Relaxed structures: MoS2

In a sheet of MoS2, every S atom was replaced by Se or Te. Each began in the structure of MoS2, and the atoms and the in-plane lattice relaxed within its symmetry.

A sheet of MoTe2, relaxed in PBE (Quantum ESPRESSO):
3
Lattice="3.5658 0 0 -1.7829 3.0881 0 0 0 16.6074" pbc="T T F"
Te 0 2.059 6.492
Mo 0 0 8.304
Te 0 2.059 10.116

A sheet of MoSe2, held on the lattice of MoS2, relaxed in PBE (Quantum ESPRESSO):
3
Lattice="3.1837 0 0 -1.5919 2.7572 0 0 0 16.1259" pbc="T T F"
Se 0 1.838 6.345
Mo 0 0 8.063
Se 0 1.838 9.782
